Relaxed structures from a DFT study of interstitial H in RuSi (P213)

They can include metastable forms and reference structures, such as a clean host or a free molecule. Learned potentials proposed many of the starting structures, and made any amorphous part.

A periodic cell (HRu36Si36, charge +1), relaxed in r2SCAN:
73
Lattice="0 -4.7051 -9.4102 -9.4102 0 4.7051 -4.7051 9.4102 0" pbc="T T T"
Ru -5.277 2.903 -7.631
Si -2.776 -2.75 -7.485
Si -5.124 -4.298 -6.659
Si -5.119 0.411 -6.652
Si -5.199 5.1 -6.708
Ru -2.908 -0.553 -6.496
Ru -7.614 -0.547 -6.498
Ru -7.626 4.149 -6.508
Ru -6.493 -2.908 -5.283
Ru -1.791 -2.92 -5.275
Ru -11.196 1.791 -5.272
Ru -6.493 1.798 -5.278
Si -9.002 -1.929 -5.13
Si -4.292 -1.934 -5.128
Si -9.002 2.771 -5.12
Si -4.295 2.763 -5.122
Si -11.345 -0.411 -4.299
Si -6.631 -0.393 -4.306
Si -1.948 -0.401 -4.29
Si -11.344 4.299 -4.306
Si -6.652 4.293 -4.303
Ru -8.839 -4.138 -4.152
Ru -8.849 5.273 -4.156
Ru -8.838 0.573 -4.146
Ru -4.142 0.572 -4.149
Ru -4.137 5.282 -4.144
Si -7.458 -2.693 -2.859
Ru -9.971 -1.793 -2.919
Ru -5.262 -1.788 -2.927
Ru -9.986 2.914 -2.916
Ru -5.266 2.924 -2.924
Ru -5.274 7.619 -2.914
Si -12.179 1.933 -2.775
Si -2.766 1.947 -2.77
Si -7.469 1.953 -2.775
Si -7.475 6.649 -2.774
Si -9.826 0.421 -1.952
Si -5.118 0.415 -1.945
Si -9.814 5.116 -1.949
Si -5.119 5.117 -1.931
Ru -7.614 -0.55 -1.787
Ru -2.91 -0.554 -1.798
Ru -12.331 4.144 -1.791
Ru -7.616 4.151 -1.798
Ru -2.905 4.151 -1.794
H -12.799 5.751 -1.058
Ru -11.198 1.794 -0.565
Ru -6.491 1.796 -0.573
Ru -1.786 1.789 -0.567
Ru -11.194 6.493 -0.583
Ru -6.495 6.497 -0.568
Si -9.058 -1.854 -0.404
Si -8.997 2.776 -0.416
Si -4.292 2.774 -0.417
Si -8.987 7.477 -0.421
Si -4.291 7.472 -0.419
Si -6.642 -0.398 0.408
Si -11.328 4.279 0.424
Si -6.645 4.296 0.404
Si -6.648 8.995 0.395
Ru -4.142 0.569 0.55
Ru -8.847 0.575 0.553
Ru -8.849 5.268 0.552
Ru -4.14 5.269 0.552
Ru -9.967 2.904 1.794
Ru -5.27 2.913 1.782
Ru -9.98 7.609 1.771
Si -7.472 1.955 1.928
Si -7.48 6.648 1.93
Si -12.178 6.652 1.945
Si -9.821 0.412 2.763
Si -9.823 5.117 2.763
Ru -12.319 8.857 2.91

A periodic cell (HRu80Si80, charge +1), relaxed in r2SCAN:
161
Lattice="4.7051 9.4102 9.4102 9.4102 -4.7051 9.4102 4.7051 9.4102 -9.4102" pbc="T T T"
Ru 6.483 8.84 -6.488
H 6.019 10.45 -5.742
Si 5.116 7.457 -5.119
Si 7.492 8.977 -4.27
Si 7.471 13.712 -4.285
Ru 5.27 5.269 -4.137
Ru 5.274 9.985 -4.134
Ru 4.144 7.633 -2.921
Ru 8.855 7.613 -2.908
Ru 8.842 12.321 -2.927
Si 6.646 6.641 -2.764
Si 6.644 11.349 -2.751
Si 4.292 5.12 -1.939
Si 8.996 5.116 -1.937
Si 9.002 9.82 -1.932
Si 8.995 14.524 -1.941
Ru 6.493 4.143 -1.788
Ru 6.497 8.847 -1.789
Ru 11.202 8.844 -1.784
Ru 2.916 1.795 -0.572
Ru 7.621 6.494 -0.563
Ru 12.329 6.49 -0.563
Ru 7.625 11.197 -0.562
Si 5.121 2.766 -0.419
Si 5.12 7.474 -0.412
Si 9.823 7.471 -0.412
Si 9.824 12.174 -0.413
Si 2.776 4.306 0.406
Si 7.47 4.293 0.413
Si 12.169 4.283 0.403
Si 7.471 8.997 0.416
Si 12.179 8.997 0.417
Si 7.47 13.702 0.415
Ru 0.57 0.561 0.565
Ru 5.27 5.271 0.566
Ru 9.973 5.268 0.564
Ru 5.269 9.974 0.566
Ru 9.977 9.972 0.569
Ru 9.972 14.674 0.564
Ru 4.149 2.922 1.783
Ru 8.844 2.915 1.785
Ru 4.14 7.624 1.787
Ru 8.846 7.621 1.789
Ru 13.555 7.619 1.791
Ru 8.844 12.325 1.788
Ru 8.841 17.022 1.783
Si 6.647 1.938 1.937
Si 1.953 2.003 1.852
Si 6.644 6.646 1.938
Si 11.34 6.651 1.933
Si 6.643 11.349 1.939
Si 11.348 11.351 1.938
Si 11.348 16.038 1.935
Si 13.617 5.102 2.706
Si 4.306 0.411 2.766
Si 4.296 5.123 2.768
Si 8.991 5.117 2.764
Si 8.997 9.822 2.768
Si 13.697 9.833 2.761
Si 8.994 14.523 2.768
Ru 6.496 4.142 2.916
Ru 11.192 4.14 2.913
Ru 6.493 8.846 2.917
Ru 11.199 8.845 2.922
Ru 11.198 13.552 2.916
Ru 2.922 1.783 4.129
Ru 7.62 1.789 4.141
Ru 12.324 1.79 4.14
Ru 7.619 6.494 4.14
Ru 12.324 6.488 4.142
Ru 7.62 11.199 4.14
Ru 12.324 11.201 4.14
Ru 12.326 15.905 4.144
Si 5.133 2.768 4.291
Si 9.818 2.764 4.292
Si 5.118 7.472 4.29
Si 9.819 7.471 4.291
Si 14.465 7.556 4.305
Si 9.821 12.177 4.29
Si 14.525 12.182 4.291
Si 7.472 -0.413 5.12
Si 7.471 4.294 5.12
Si 12.167 4.288 5.119
Si 7.469 8.998 5.118
Si 12.165 9.006 5.129
Si 7.47 13.703 5.118
Si 12.176 13.703 5.118
Ru 5.268 0.558 5.272
Ru 9.974 0.564 5.272
Ru 5.267 5.267 5.27
Ru 9.972 5.268 5.271
Ru 5.269 9.974 5.27
Ru 9.97 9.975 5.272
Ru 14.674 9.98 5.272
Ru 14.681 14.677 5.271
Ru 8.847 -1.789 6.493
Ru 8.844 2.917 6.493
Ru 4.141 7.622 6.491
Ru 8.843 7.621 6.492
Ru 13.545 7.625 6.502
Ru 8.846 12.329 6.491
Ru 13.548 12.328 6.493
Si 6.648 -2.768 6.644
Si 6.646 1.936 6.644
Si 11.349 1.943 6.64
Si 6.643 6.643 6.641
Si 11.342 6.643 6.648
Si 6.644 11.353 6.637
Si 11.347 11.352 6.643
Si 16.056 11.352 6.644
Si 8.997 0.414 7.471
Si 8.994 5.117 7.472
Si 13.699 5.119 7.488
Si 8.996 9.821 7.47
Si 13.701 9.826 7.476
Ru 11.199 -0.56 7.621
Ru 6.489 4.137 7.62
Ru 11.197 4.144 7.622
Ru 6.493 8.846 7.621
Ru 11.195 8.846 7.624
Ru 15.903 8.846 7.622
Ru 15.903 13.55 7.62
Ru 7.623 1.787 8.847
Ru 12.329 1.796 8.84
Ru 7.618 6.493 8.845
Ru 12.324 6.496 8.849
Ru 12.324 11.199 8.845
Ru 17.031 11.197 8.843
Si 9.818 -1.934 8.986
Si 9.822 2.768 8.995
Si 5.118 7.465 8.99
Si 9.819 7.472 8.997
Si 14.528 7.472 9
Si 14.526 12.176 8.994
Si 7.47 4.29 9.821
Si 12.174 4.295 9.826
Si 7.475 8.998 9.815
Si 12.175 8.998 9.825
Ru 9.979 0.564 9.977
Ru 9.971 5.272 9.978
Ru 9.973 9.973 9.975
Ru 14.678 9.973 9.975
Ru 8.846 2.918 11.198
Ru 8.835 7.624 11.202
Ru 13.55 7.623 11.199
Si 11.35 1.944 11.348
Si 11.348 6.644 11.35
Si 16.049 11.345 11.348
Si 8.996 5.116 12.179
Si 13.702 5.118 12.178
Si 13.701 9.822 12.178
Ru 11.2 -0.562 12.334
Ru 11.198 4.142 12.327
Ru 11.199 8.843 12.328
Ru 15.903 8.846 12.327
Ru 12.325 1.791 13.55
Ru 12.326 6.494 13.551
Si 9.827 7.467 13.703
Si 14.527 7.472 13.7
Si 12.177 4.293 14.528
Si 13.702 5.117 16.879

A periodic cell (HRu36Si36, charge +1), relaxed in HSE06:
73
Lattice="0 -4.7051 -9.4102 -9.4102 0 4.7051 -4.7051 9.4102 0" pbc="T T T"
Ru -5.285 2.924 -7.641
Si -2.775 -2.747 -7.483
Si -5.121 -4.298 -6.661
Si -5.116 0.411 -6.655
Si -5.196 5.103 -6.712
Ru -7.628 -0.563 -6.49
Ru -2.923 -0.568 -6.489
Ru -7.637 4.136 -6.497
Ru -6.484 -2.918 -5.292
Ru -1.78 -2.928 -5.286
Ru -11.186 1.782 -5.285
Ru -6.483 1.79 -5.289
Si -9.007 -1.932 -5.127
Si -4.296 -1.939 -5.126
Si -9.004 2.768 -5.116
Si -4.298 2.758 -5.117
Si -11.351 -0.407 -4.305
Si -6.639 -0.389 -4.313
Si -1.953 -0.396 -4.297
Si -11.348 4.302 -4.312
Si -6.654 4.296 -4.309
Ru -8.83 -4.13 -4.139
Ru -8.832 0.583 -4.132
Ru -4.133 0.581 -4.136
Ru -8.838 5.283 -4.142
Ru -4.121 5.295 -4.138
Si -7.461 -2.692 -2.854
Ru -9.983 -1.778 -2.93
Ru -5.278 -1.777 -2.939
Ru -9.995 2.93 -2.927
Ru -5.275 2.94 -2.934
Ru -5.28 7.637 -2.931
Si -12.175 1.937 -2.772
Si -2.763 1.949 -2.766
Si -7.466 1.956 -2.773
Si -7.471 6.653 -2.772
Si -9.823 0.421 -1.953
Si -9.809 5.114 -1.951
Si -5.115 0.414 -1.947
Si -5.114 5.115 -1.935
Ru -7.626 -0.565 -1.781
Ru -2.925 -0.569 -1.791
Ru -12.345 4.137 -1.78
Ru -7.629 4.138 -1.789
Ru -2.919 4.136 -1.785
H -12.762 5.711 -1.012
Ru -11.188 1.787 -0.578
Ru -6.483 1.786 -0.586
Ru -1.776 1.779 -0.578
Ru -11.188 6.479 -0.594
Ru -6.485 6.487 -0.583
Si -9.06 -1.857 -0.405
Si -8.998 2.769 -0.413
Si -4.296 2.769 -0.414
Si -8.991 7.472 -0.417
Si -4.295 7.469 -0.417
Si -6.646 -0.396 0.402
Si -11.329 4.279 0.422
Si -6.648 4.299 0.398
Si -6.655 8.998 0.388
Ru -8.836 0.581 0.568
Ru -4.133 0.577 0.563
Ru -8.838 5.278 0.565
Ru -4.13 5.282 0.565
Ru -9.976 2.919 1.783
Ru -5.28 2.93 1.771
Ru -9.989 7.625 1.76
Si -7.467 1.957 1.931
Si -12.173 6.656 1.948
Si -7.474 6.652 1.933
Si -9.819 0.412 2.761
Si -9.818 5.116 2.761
Ru -12.335 8.844 2.918

A periodic cell (HRu36Si36, net moment 1 μB), relaxed in HSE06:
73
Lattice="0 -4.7051 -9.4102 -9.4102 0 4.7051 -4.7051 9.4102 0" pbc="T T T"
Ru -5.28 2.919 -7.647
Si -2.774 -2.751 -7.478
Si -5.117 -4.301 -6.655
Si -5.118 0.406 -6.654
Si -5.199 5.104 -6.712
Ru -7.622 -0.564 -6.479
Ru -2.924 -0.569 -6.489
Ru -7.624 4.135 -6.504
Ru -6.48 -2.92 -5.291
Ru -1.777 -2.921 -5.277
Ru -11.198 1.783 -5.29
Ru -6.474 1.79 -5.29
Si -9.01 -1.929 -5.128
Si -4.291 -1.944 -5.12
Si -9.009 2.772 -5.125
Si -4.295 2.755 -5.117
Si -11.347 -0.405 -4.306
Si -6.639 -0.384 -4.305
Si -1.949 -0.399 -4.298
Si -11.347 4.305 -4.31
Si -6.654 4.295 -4.312
Ru -8.825 -4.124 -4.135
Ru -8.829 0.594 -4.15
Ru -4.128 0.577 -4.134
Ru -8.84 5.27 -4.14
Ru -4.125 5.295 -4.132
Ru -9.992 -1.786 -2.935
Ru -5.273 -1.77 -2.94
Ru -10 2.927 -2.93
Ru -5.272 2.936 -2.937
Ru -5.282 7.633 -2.925
Si -7.462 -2.679 -2.849
Si -12.178 1.934 -2.775
Si -2.767 1.95 -2.766
Si -7.464 1.952 -2.774
Si -7.473 6.648 -2.772
Si -9.818 0.421 -1.962
Si -5.119 0.411 -1.942
Si -9.807 5.11 -1.947
Si -5.117 5.113 -1.935
Ru -2.927 -0.575 -1.787
Ru -7.627 -0.545 -1.768
Ru -12.349 4.125 -1.778
Ru -7.628 4.137 -1.798
Ru -2.918 4.138 -1.783
H -12.784 5.734 -1.034
Ru -11.188 1.783 -0.581
Ru -6.48 1.796 -0.579
Ru -1.779 1.776 -0.584
Ru -11.195 6.465 -0.608
Ru -6.482 6.486 -0.58
Si -9.056 -1.855 -0.406
Si -8.998 2.775 -0.414
Si -4.292 2.766 -0.413
Si -8.998 7.461 -0.411
Si -4.29 7.468 -0.418
Si -6.649 -0.392 0.405
Si -11.327 4.284 0.419
Si -6.645 4.293 0.395
Si -6.655 8.994 0.389
Ru -8.841 0.59 0.568
Ru -4.132 0.577 0.563
Ru -8.815 5.263 0.57
Ru -4.131 5.276 0.565
Ru -9.983 2.92 1.781
Ru -5.278 2.926 1.773
Ru -10 7.64 1.767
Si -7.468 1.957 1.935
Si -12.173 6.664 1.942
Si -7.474 6.651 1.934
Si -9.822 0.412 2.76
Si -9.811 5.122 2.761
Ru -12.341 8.855 2.921

A periodic cell (HRu36Si36, charge +1), relaxed in DD-RSH-CAM:
73
Lattice="0 -4.7051 -9.4102 -9.4102 0 4.7051 -4.7051 9.4102 0" pbc="T T T"
Ru -5.282 2.916 -7.636
Si -2.776 -2.748 -7.483
Si -5.122 -4.298 -6.661
Si -5.117 0.411 -6.654
Si -5.198 5.102 -6.712
Ru -7.621 -0.556 -6.493
Ru -2.916 -0.561 -6.492
Ru -7.632 4.142 -6.502
Ru -6.489 -2.915 -5.286
Ru -1.785 -2.925 -5.281
Ru -11.191 1.785 -5.279
Ru -6.488 1.793 -5.283
Si -9.007 -1.93 -5.128
Si -4.295 -1.936 -5.127
Si -9.004 2.77 -5.117
Si -4.297 2.762 -5.119
Si -11.349 -0.409 -4.303
Si -6.636 -0.391 -4.311
Si -1.952 -0.398 -4.295
Si -11.346 4.3 -4.31
Si -6.652 4.294 -4.307
Ru -8.834 -4.133 -4.145
Ru -8.835 0.579 -4.139
Ru -4.136 0.578 -4.143
Ru -8.841 5.279 -4.149
Ru -4.126 5.29 -4.142
Si -7.462 -2.692 -2.856
Ru -9.979 -1.785 -2.924
Ru -5.273 -1.784 -2.934
Ru -9.992 2.923 -2.922
Ru -5.272 2.933 -2.929
Ru -5.277 7.629 -2.925
Si -12.177 1.936 -2.773
Si -2.764 1.948 -2.767
Si -7.468 1.956 -2.773
Si -7.473 6.652 -2.773
Si -9.824 0.422 -1.953
Si -9.81 5.114 -1.951
Si -5.116 0.414 -1.947
Si -5.116 5.116 -1.934
Ru -7.62 -0.558 -1.784
Ru -2.918 -0.562 -1.795
Ru -12.338 4.142 -1.785
Ru -7.622 4.144 -1.794
Ru -2.912 4.143 -1.789
H -12.77 5.721 -1.021
Ru -11.193 1.79 -0.572
Ru -6.488 1.79 -0.58
Ru -1.781 1.783 -0.572
Ru -11.191 6.483 -0.588
Ru -6.49 6.49 -0.577
Si -9.06 -1.855 -0.405
Si -8.998 2.773 -0.414
Si -4.295 2.771 -0.415
Si -8.989 7.474 -0.419
Si -4.294 7.471 -0.418
Si -6.645 -0.398 0.404
Si -11.328 4.277 0.423
Si -6.647 4.297 0.4
Si -6.653 8.996 0.389
Ru -8.84 0.579 0.561
Ru -4.137 0.574 0.556
Ru -8.842 5.274 0.559
Ru -4.134 5.277 0.559
Ru -9.972 2.912 1.788
Ru -5.276 2.923 1.776
Ru -9.986 7.618 1.765
Si -7.469 1.956 1.931
Si -12.175 6.655 1.947
Si -7.477 6.651 1.932
Si -9.82 0.412 2.761
Si -9.819 5.116 2.761
Ru -12.328 8.85 2.914

A periodic cell (HRu36Si36, net moment 1 μB), relaxed in DD-RSH-CAM:
73
Lattice="0 -4.7051 -9.4102 -9.4102 0 4.7051 -4.7051 9.4102 0" pbc="T T T"
Ru -5.296 2.907 -7.641
Si -2.777 -2.749 -7.486
Si -5.123 -4.3 -6.66
Si -5.117 0.412 -6.654
Si -5.19 5.098 -6.713
Ru -7.617 -0.559 -6.493
Ru -2.914 -0.562 -6.491
Ru -7.629 4.141 -6.504
Ru -6.484 -2.91 -5.287
Ru -1.785 -2.923 -5.287
Ru -11.19 1.79 -5.278
Ru -6.487 1.799 -5.283
Si -9.009 -1.931 -5.13
Si -4.291 -1.938 -5.129
Si -9.001 2.768 -5.118
Si -4.297 2.766 -5.123
Si -11.347 -0.407 -4.302
Si -6.637 -0.389 -4.309
Si -1.951 -0.394 -4.294
Si -11.346 4.302 -4.305
Si -6.65 4.295 -4.308
Ru -8.826 -4.128 -4.148
Ru -8.839 0.577 -4.139
Ru -4.138 0.583 -4.144
Ru -8.843 5.274 -4.148
Ru -4.135 5.298 -4.136
Si -7.458 -2.692 -2.853
Ru -9.985 -1.789 -2.925
Ru -5.268 -1.789 -2.945
Ru -9.987 2.919 -2.926
Ru -5.279 2.921 -2.932
Ru -5.285 7.629 -2.923
Si -12.179 1.941 -2.772
Si -7.469 1.951 -2.772
Si -2.769 1.954 -2.77
Si -7.478 6.653 -2.776
Si -5.119 0.41 -1.95
Si -9.823 0.419 -1.95
Si -9.814 5.113 -1.949
Si -5.117 5.111 -1.936
Ru -7.621 -0.558 -1.786
Ru -2.916 -0.56 -1.79
Ru -12.329 4.14 -1.778
Ru -7.625 4.14 -1.792
Ru -2.909 4.152 -1.784
H -12.762 5.72 -1.013
Ru -11.193 1.789 -0.577
Ru -6.483 1.793 -0.576
Ru -1.789 1.786 -0.578
Ru -11.18 6.495 -0.586
Ru -6.494 6.489 -0.586
Si -9.058 -1.854 -0.405
Si -9.001 2.767 -0.41
Si -4.292 2.771 -0.419
Si -8.988 7.473 -0.42
Si -4.298 7.471 -0.417
Si -6.646 -0.399 0.402
Si -11.333 4.285 0.423
Si -6.646 4.297 0.399
Si -6.65 8.998 0.389
Ru -8.838 0.572 0.571
Ru -4.14 0.573 0.557
Ru -8.841 5.272 0.561
Ru -4.129 5.277 0.562
Ru -9.98 2.918 1.79
Ru -5.275 2.92 1.773
Ru -9.987 7.617 1.768
Si -7.47 1.956 1.931
Si -7.479 6.648 1.932
Si -12.176 6.655 1.945
Si -9.819 0.414 2.766
Si -9.818 5.116 2.764
Ru -12.325 8.85 2.919
